Relaxed structures: VCo2Si3

In VCo2Si3, one Co atom in 8 (next to 5 Si and 3 V) was replaced by Mn, Fe or Ir. All runs used one cell of 24 atoms, in which the atoms and the lattice relaxed.

VCo2Si3 (R3m), relaxed in r2SCAN+rVV10:
{"group": "R3m", "cell": {"a": 3.736, "c": 19.04}, "sites": [["Co", "3a", 0, 0, 0.5001], ["Co", "3a", 0, 0, 0.9997], ["Si", "3a", 0, 0, 0.1213], ["Si", "3a", 0, 0, 0.377], ["Si", "3a", 0, 0, 0.8759], ["V", "3a", 0, 0, 0.626]]}

Mn substituting for Co (next to 5 Si and 3 V) in VCo2Si3 (R3m), 1 in 8, relaxed in r2SCAN:
{"group": "R3m", "cell": {"a": 7.477, "c": 19.238}, "sites": [["Co", "3a", 0, 0, 0.5], ["Co", "9b", 0.0002, 0.5001, 0.5007], ["Co", "9b", 0.0013, 0.5007, 0.0001], ["Mn", "3a", 0, 0, 0.0019], ["Si", "3a", 0, 0, 0.1231], ["Si", "3a", 0, 0, 0.6216], ["Si", "3a", 0, 0, 0.8803], ["Si", "9b", 0.0003, 0.5002, 0.8795], ["Si", "9b", 0.1667, 0.3334, 0.9551], ["Si", "9b", 0.1671, 0.3342, 0.4568], ["V", "3a", 0, 0, 0.3743], ["V", "9b", 0.1681, 0.3361, 0.7072]]}

Mn substituting for Co (next to 5 Si and 3 V) in VCo2Si3 (R3m), 1 in 8, relaxed in PBEsol:
{"group": "R3m", "cell": {"a": 7.464, "c": 19.177}, "sites": [["Co", "3a", 0, 0, 0.5004], ["Co", "9b", 0.0013, 0.5007, 0.0003], ["Co", "9b", 0.1668, 0.3335, 0.834], ["Mn", "3a", 0, 0, 0.0012], ["Si", "3a", 0, 0, 0.1228], ["Si", "3a", 0, 0, 0.6226], ["Si", "3a", 0, 0, 0.8793], ["Si", "9b", 0.0002, 0.5001, 0.8793], ["Si", "9b", 0.1671, 0.3343, 0.4565], ["Si", "9b", 0.1671, 0.3343, 0.9557], ["V", "3a", 0, 0, 0.3745], ["V", "9b", 0.1683, 0.3365, 0.7073]]}

Mn substituting for Co (next to 5 Si and 3 V) in VCo2Si3 (R3m), 1 in 8, relaxed in r2SCAN+rVV10:
{"group": "R3m", "cell": {"a": 7.463, "c": 19.207}, "sites": [["Co", "3a", 0, 0, 0.5], ["Co", "9b", 0.0002, 0.5001, 0.5007], ["Co", "9b", 0.0013, 0.5007, 0.0001], ["Mn", "3a", 0, 0, 0.002], ["Si", "3a", 0, 0, 0.1232], ["Si", "3a", 0, 0, 0.6216], ["Si", "3a", 0, 0, 0.8803], ["Si", "9b", 0.0003, 0.5002, 0.8795], ["Si", "9b", 0.1667, 0.3335, 0.9551], ["Si", "9b", 0.1671, 0.3342, 0.4568], ["V", "3a", 0, 0, 0.3743], ["V", "9b", 0.168, 0.3361, 0.7073]]}

Mn substituting for Co (next to 5 Si and 3 V) in VCo2Si3 (R3m), 1 in 8, relaxed in HSE06:
{"group": "R3m", "cell": {"a": 7.416, "c": 19.282}, "sites": [["Co", "3a", 0, 0, 0.501], ["Co", "9b", 0.1674, 0.3348, 0.3331], ["Co", "9b", 0.1675, 0.335, 0.8323], ["Mn", "3a", 0, 0, 0.9959], ["Si", "3a", 0, 0, 0.1172], ["Si", "3a", 0, 0, 0.3801], ["Si", "3a", 0, 0, 0.8767], ["Si", "9b", 0.0008, 0.5004, 0.8772], ["Si", "9b", 0.167, 0.3341, 0.4529], ["Si", "9b", 0.1675, 0.335, 0.7121], ["V", "3a", 0, 0, 0.6264], ["V", "9b", 0.0044, 0.5022, 0.6266]]}

Fe substituting for Co (next to 5 Si and 3 V) in VCo2Si3 (R3m), 1 in 8, relaxed in r2SCAN:
{"group": "R3m", "cell": {"a": 7.475, "c": 19.163}, "sites": [["Co", "3a", 0, 0, 0.5002], ["Co", "9b", 0.0001, 0.5, 0.5003], ["Co", "9b", 0.0011, 0.5005, 0], ["Fe", "3a", 0, 0, 0.0011], ["Si", "3a", 0, 0, 0.1233], ["Si", "3a", 0, 0, 0.6228], ["Si", "3a", 0, 0, 0.8803], ["Si", "9b", 0, 0.5, 0.6225], ["Si", "9b", 0.0002, 0.5001, 0.8794], ["Si", "9b", 0.167, 0.3339, 0.4569], ["V", "3a", 0, 0, 0.3741], ["V", "9b", 0.168, 0.3361, 0.7071]]}

Fe substituting for Co (next to 5 Si and 3 V) in VCo2Si3 (R3m), 1 in 8, relaxed in PBEsol:
{"group": "R3m", "cell": {"a": 7.459, "c": 19.129}, "sites": [["Co", "3a", 0, 0, 0.5004], ["Co", "9b", 0.001, 0.5005, 0.0001], ["Co", "9b", 0.1667, 0.3333, 0.8337], ["Fe", "3a", 0, 0, 0.001], ["Si", "3a", 0, 0, 0.1229], ["Si", "3a", 0, 0, 0.6233], ["Si", "3a", 0, 0, 0.88], ["Si", "9b", 0.0002, 0.5001, 0.8792], ["Si", "9b", 0.1667, 0.3334, 0.9562], ["Si", "9b", 0.167, 0.334, 0.4564], ["V", "3a", 0, 0, 0.3742], ["V", "9b", 0.168, 0.336, 0.7071]]}

Fe substituting for Co (next to 5 Si and 3 V) in VCo2Si3 (R3m), 1 in 8, relaxed in r2SCAN+rVV10:
{"group": "R3m", "cell": {"a": 7.461, "c": 19.131}, "sites": [["Co", "3a", 0, 0, 0.5002], ["Co", "9b", 0.0001, 0.5, 0.5003], ["Co", "9b", 0.0011, 0.5005, 0], ["Fe", "3a", 0, 0, 0.0011], ["Si", "3a", 0, 0, 0.1233], ["Si", "3a", 0, 0, 0.6228], ["Si", "3a", 0, 0, 0.8802], ["Si", "9b", 0, 0.5, 0.6225], ["Si", "9b", 0.0002, 0.5001, 0.8794], ["Si", "9b", 0.167, 0.3339, 0.4568], ["V", "3a", 0, 0, 0.3742], ["V", "9b", 0.168, 0.336, 0.7071]]}

Fe substituting for Co (next to 5 Si and 3 V) in VCo2Si3 (R3m), 1 in 8, relaxed in HSE06:
{"group": "R3m", "cell": {"a": 7.419, "c": 19.185}, "sites": [["Co", "3a", 0, 0, 0.4999], ["Co", "9b", 0.0006, 0.5003, 0.5002], ["Co", "9b", 0.0014, 0.5007, 0.0001], ["Fe", "3a", 0, 0, 0.002], ["Si", "3a", 0, 0, 0.1231], ["Si", "3a", 0, 0, 0.6223], ["Si", "3a", 0, 0, 0.8816], ["Si", "9b", 0.0002, 0.5001, 0.8803], ["Si", "9b", 0.0004, 0.5002, 0.6221], ["Si", "9b", 0.1669, 0.3337, 0.4563], ["V", "3a", 0, 0, 0.3738], ["V", "9b", 0.1685, 0.337, 0.7067]]}

Ir substituting for Co (next to 5 Si and 3 V) in VCo2Si3 (R3m), 1 in 8, relaxed in r2SCAN:
{"group": "R3m", "cell": {"a": 7.595, "c": 19.003}, "sites": [["Co", "3a", 0, 0, 0.4997], ["Co", "9b", 0.0019, 0.501, 0.9986], ["Co", "9b", 0.0022, 0.5011, 0.5002], ["Ir", "3a", 0, 0, 0.0038], ["Si", "3a", 0, 0, 0.1307], ["Si", "3a", 0, 0, 0.3771], ["Si", "3a", 0, 0, 0.8739], ["Si", "9b", 0.0016, 0.5008, 0.1222], ["Si", "9b", 0.0161, 0.5081, 0.377], ["Si", "9b", 0.1681, 0.3362, 0.2074], ["V", "3a", 0, 0, 0.6245], ["V", "9b", 0.1733, 0.3467, 0.9581]]}

Ir substituting for Co (next to 5 Si and 3 V) in VCo2Si3 (R3m), 1 in 8, relaxed in PBEsol:
{"group": "R3m", "cell": {"a": 7.58, "c": 18.962}, "sites": [["Co", "3a", 0, 0, 0.5004], ["Co", "9b", 0.1677, 0.3354, 0.3349], ["Co", "9b", 0.1678, 0.3357, 0.8332], ["Ir", "3a", 0, 0, 0.996], ["Si", "3a", 0, 0, 0.1257], ["Si", "3a", 0, 0, 0.6234], ["Si", "3a", 0, 0, 0.8692], ["Si", "9b", 0.0029, 0.5015, 0.1255], ["Si", "9b", 0.1676, 0.3352, 0.211], ["Si", "9b", 0.175, 0.35, 0.9568], ["V", "3a", 0, 0, 0.3756], ["V", "9b", 0.0128, 0.5064, 0.3752]]}

Ir substituting for Co (next to 5 Si and 3 V) in VCo2Si3 (R3m), 1 in 8, relaxed in r2SCAN+rVV10:
{"group": "R3m", "cell": {"a": 7.581, "c": 18.969}, "sites": [["Co", "3a", 0, 0, 0.4997], ["Co", "9b", 0.0019, 0.501, 0.9986], ["Co", "9b", 0.0022, 0.5011, 0.5002], ["Ir", "3a", 0, 0, 0.0038], ["Si", "3a", 0, 0, 0.1307], ["Si", "3a", 0, 0, 0.3771], ["Si", "3a", 0, 0, 0.8739], ["Si", "9b", 0.0017, 0.5008, 0.1222], ["Si", "9b", 0.0162, 0.5081, 0.377], ["Si", "9b", 0.1681, 0.3362, 0.2074], ["V", "3a", 0, 0, 0.6244], ["V", "9b", 0.1733, 0.3467, 0.958]]}

Ir substituting for Co (next to 5 Si and 3 V) in VCo2Si3 (R3m), 1 in 8, relaxed in HSE06:
{"group": "R3m", "cell": {"a": 7.528, "c": 19.097}, "sites": [["Co", "3a", 0, 0, 0.4999], ["Co", "9b", 0.0013, 0.5006, 0.9987], ["Co", "9b", 0.0018, 0.5009, 0.5005], ["Ir", "3a", 0, 0, 0.0017], ["Si", "3a", 0, 0, 0.1271], ["Si", "3a", 0, 0, 0.3776], ["Si", "3a", 0, 0, 0.8741], ["Si", "9b", 0.0013, 0.5006, 0.1212], ["Si", "9b", 0.0148, 0.5074, 0.3782], ["Si", "9b", 0.1677, 0.3354, 0.208], ["V", "3a", 0, 0, 0.6251], ["V", "9b", 0.1737, 0.3473, 0.9583]]}
